Relaxed structures: Co3ZnSi5

Films of Co3ZnSi5 with (11-20) faces were cut to different thicknesses. Each has the bulk's composition, and bare surfaces. Indices refer to the conventional cell of the ordered crystal (P3m1). The in-plane lattice was held at the bulk's, and all atoms relaxed.

The (11-20) surface of Co3ZnSi5 (P3m1), 3.8 Å film, relaxed in PBE (GPAW):
18
Lattice="9.5928 0 0 0 6.5771 0 0 0 14.8938" pbc="T T F"
Zn 8.786 1.048 6.418
Co 3.191 5.509 6.398
Co 6.274 1.1 6.517
Co 0.086 3.347 6.465
Si 2.466 3.271 6.521
Si 3.896 1.154 6.57
Si 5.473 5.53 6.649
Si 7.292 3.184 6.734
Si 0.907 5.454 6.734
Si 0.907 2.165 8.16
Si 5.473 2.242 8.245
Si 7.292 6.472 8.16
Si 3.896 4.442 8.324
Co 0.086 0.059 8.428
Co 6.274 4.388 8.377
Si 2.466 6.559 8.373
Co 3.191 2.221 8.495
Zn 8.786 4.337 8.475

The (11-20) surface of Co3ZnSi5 (P3m1), 5.7 Å film, relaxed in PBE (GPAW):
27
Lattice="9.5928 0 0 0 6.5771 0 0 0 16.7876" pbc="T T F"
Zn 8.797 0.956 6.247
Co 6.324 1.092 6.52
Co 0.083 3.291 6.457
Si 2.381 3.337 6.541
Co 3.167 5.508 6.538
Si 4.023 1.075 6.574
Si 5.512 5.512 6.602
Si 7.319 3.165 6.666
Si 0.838 5.463 6.657
Si 2.388 0.064 8.394
Co 0.02 0.182 8.394
Si 5.562 2.148 8.394
Co 3.231 2.233 8.394
Si 0.877 2.343 8.394
Co 6.292 4.32 8.394
Si 3.971 4.414 8.394
Zn 8.74 4.448 8.394
Si 7.145 6.553 8.394
Si 7.319 3.165 10.122
Si 0.838 5.463 10.131
Si 4.023 1.075 10.214
Si 2.381 3.337 10.246
Co 3.167 5.508 10.249
Si 5.512 5.512 10.186
Co 6.324 1.092 10.268
Co 0.083 3.291 10.33
Zn 8.797 0.956 10.54

The (11-20) surface of Co3ZnSi5 (P3m1), 7.6 Å film, relaxed in PBE (GPAW):
36
Lattice="9.5928 0 0 0 6.5771 0 0 0 18.6813" pbc="T T F"
Zn 8.664 0.904 6.145
Co 0.199 3.174 6.518
Si 2.491 3.264 6.512
Co 3.201 5.49 6.471
Si 3.931 1.144 6.575
Si 7.532 3.143 6.621
Si 0.869 5.334 6.606
Si 5.5 5.672 6.631
Co 6.233 1.246 6.662
Co 0.055 0.179 8.184
Co 6.296 4.246 8.214
Si 2.362 0.05 8.286
Si 3.958 4.368 8.297
Zn 8.766 4.445 8.419
Si 7.186 6.574 8.407
Si 0.832 2.335 8.528
Si 5.494 2.116 8.589
Co 3.172 2.22 8.565
Si 5.494 5.404 10.093
Co 3.172 5.509 10.117
Si 0.832 5.624 10.153
Zn 8.766 1.156 10.263
Si 7.186 3.286 10.274
Si 3.958 1.08 10.385
Si 2.362 3.338 10.395
Co 6.296 0.957 10.467
Co 0.055 3.467 10.498
Si 5.5 2.384 12.05
Co 6.233 4.535 12.019
Si 0.869 2.046 12.075
Si 3.931 4.432 12.106
Si 7.532 6.432 12.061
Co 3.201 2.202 12.21
Co 0.199 6.462 12.164
Si 2.491 6.553 12.169
Zn 8.664 4.193 12.536
